Relaxed structures: CaGe2P2

In CaGe2P2, one Ge atom in 14 was replaced by Sn or Sb. All runs used one cell of 35 atoms, in which the atoms and the lattice relaxed.

Sn substituting for Ge in CaGe2P2 (R-3m), 1 in 14, relaxed in r2SCAN+rVV10:
{"group": "R3", "cell": {"a": 10.129, "c": 24.492}, "sites": [["Ca", "3a", 0, 0, 0.5714], ["Ca", "9b", 0.0475, 0.8099, 0.2381], ["Ca", "9b", 0.1467, 0.4279, 0.5708], ["Ge", "3a", 0, 0, 0.7801], ["Ge", "9b", 0.0465, 0.8106, 0.0294], ["Ge", "9b", 0.0484, 0.8076, 0.4478], ["Ge", "9b", 0.1417, 0.4307, 0.3628], ["Ge", "9b", 0.1422, 0.429, 0.7798], ["P", "3a", 0, 0, 0.161], ["P", "3a", 0, 0, 0.9818], ["P", "9b", 0.0456, 0.8085, 0.6486], ["P", "9b", 0.0519, 0.8131, 0.8281], ["P", "9b", 0.1351, 0.4187, 0.9798], ["P", "9b", 0.1437, 0.4288, 0.1611], ["Sn", "3a", 0, 0, 0.3667]]}

Sn substituting for Ge in CaGe2P2 (R-3m), 1 in 14, relaxed in rVV10:
{"group": "R3", "cell": {"a": 10.297, "c": 25.408}, "sites": [["Ca", "3a", 0, 0, 0.8573], ["Ca", "9b", 0.0516, 0.2388, 0.5243], ["Ca", "9b", 0.1433, 0.7141, 0.8572], ["Ge", "3a", 0, 0, 0.6451], ["Ge", "9b", 0.0443, 0.2359, 0.7358], ["Ge", "9b", 0.0467, 0.2377, 0.3121], ["Ge", "9b", 0.141, 0.715, 0.6444], ["Ge", "9b", 0.1439, 0.7133, 0.0692], ["P", "3a", 0, 0, 0.2644], ["P", "3a", 0, 0, 0.45], ["P", "9b", 0.0481, 0.2377, 0.9312], ["P", "9b", 0.0494, 0.2467, 0.1181], ["P", "9b", 0.1418, 0.7121, 0.45], ["P", "9b", 0.1462, 0.7183, 0.264], ["Sn", "3a", 0, 0, 0.0641]]}

Sb substituting for Ge in CaGe2P2 (R-3m), 1 in 14, relaxed in r2SCAN+rVV10:
{"group": "R3", "cell": {"a": 10.16, "c": 24.385}, "sites": [["Ca", "3a", 0, 0, 0.5715], ["Ca", "9b", 0.0482, 0.8099, 0.238], ["Ca", "9b", 0.1466, 0.4279, 0.5703], ["Ge", "3a", 0, 0, 0.78], ["Ge", "9b", 0.0434, 0.8096, 0.0297], ["Ge", "9b", 0.0484, 0.8058, 0.4482], ["Ge", "9b", 0.1423, 0.4301, 0.7801], ["Ge", "9b", 0.1438, 0.4323, 0.363], ["P", "3a", 0, 0, 0.1613], ["P", "3a", 0, 0, 0.9816], ["P", "9b", 0.0466, 0.8092, 0.6485], ["P", "9b", 0.0511, 0.8125, 0.8276], ["P", "9b", 0.135, 0.4176, 0.9809], ["P", "9b", 0.1434, 0.4287, 0.1608], ["Sb", "3a", 0, 0, 0.3641]]}

Sb substituting for Ge in CaGe2P2 (R-3m), 1 in 14, relaxed in rVV10:
{"group": "R3", "cell": {"a": 10.335, "c": 25.274}, "sites": [["Ca", "3a", 0, 0, 0.5715], ["Ca", "9b", 0.0482, 0.8095, 0.2378], ["Ca", "9b", 0.1464, 0.4281, 0.5703], ["Ge", "3a", 0, 0, 0.7831], ["Ge", "9b", 0.0431, 0.8094, 0.0267], ["Ge", "9b", 0.0481, 0.8072, 0.4511], ["Ge", "9b", 0.1426, 0.4299, 0.7832], ["Ge", "9b", 0.1444, 0.4325, 0.36], ["P", "3a", 0, 0, 0.1645], ["P", "3a", 0, 0, 0.9785], ["P", "9b", 0.0469, 0.8094, 0.6454], ["P", "9b", 0.0503, 0.8117, 0.8305], ["P", "9b", 0.1363, 0.4193, 0.9782], ["P", "9b", 0.1432, 0.4286, 0.164], ["Sb", "3a", 0, 0, 0.3608]]}
